Relaxed structures: Nb4W3Mo2

In Nb4W3Mo2, every W atom was replaced by Ti, Ru or Ta. Each began in the structure of Nb4W3Mo2, and the atoms and the lattice relaxed within its symmetry.

Nb4Ti3Mo2 (P-3m1), relaxed in PBEsol:
{"group": "P-3m1", "cell": {"a": 4.56, "c": 8.254}, "sites": [["Mo", "2d", "1/3", "2/3", 0.7817], ["Nb", "2c", 0, 0, 0.3339], ["Nb", "2d", "1/3", "2/3", 0.1111], ["Ti", "1a", 0, 0, 0], ["Ti", "2d", "1/3", "2/3", 0.4571]]}

Nb4Ru3Mo2 (P-3m1), relaxed in PBEsol:
{"group": "P-3m1", "cell": {"a": 4.457, "c": 8.178}, "sites": [["Mo", "2d", "1/3", "2/3", 0.7748], ["Nb", "2c", 0, 0, 0.3372], ["Nb", "2d", "1/3", "2/3", 0.1134], ["Ru", "1a", 0, 0, 0], ["Ru", "2d", "1/3", "2/3", 0.4299]]}

Nb4Ti3Mo2 (P-3m1), held on the lattice of Nb4W3Mo2, relaxed in r2SCAN:
{"group": "P-3m1", "cell": {"a": 4.54, "c": 8.401}, "sites": [["Mo", "2d", "1/3", "2/3", 0.7818], ["Nb", "2c", 0, 0, 0.3339], ["Nb", "2d", "1/3", "2/3", 0.1119], ["Ti", "1a", 0, 0, 0], ["Ti", "2d", "1/3", "2/3", 0.4592]]}

Nb4Ti3Mo2 (P-3m1), held on the lattice of Nb4W3Mo2, relaxed in PBEsol:
{"group": "P-3m1", "cell": {"a": 4.51, "c": 8.338}, "sites": [["Mo", "2d", "1/3", "2/3", 0.7806], ["Nb", "2c", 0, 0, 0.3342], ["Nb", "2d", "1/3", "2/3", 0.1117], ["Ti", "1a", 0, 0, 0], ["Ti", "2d", "1/3", "2/3", 0.4565]]}
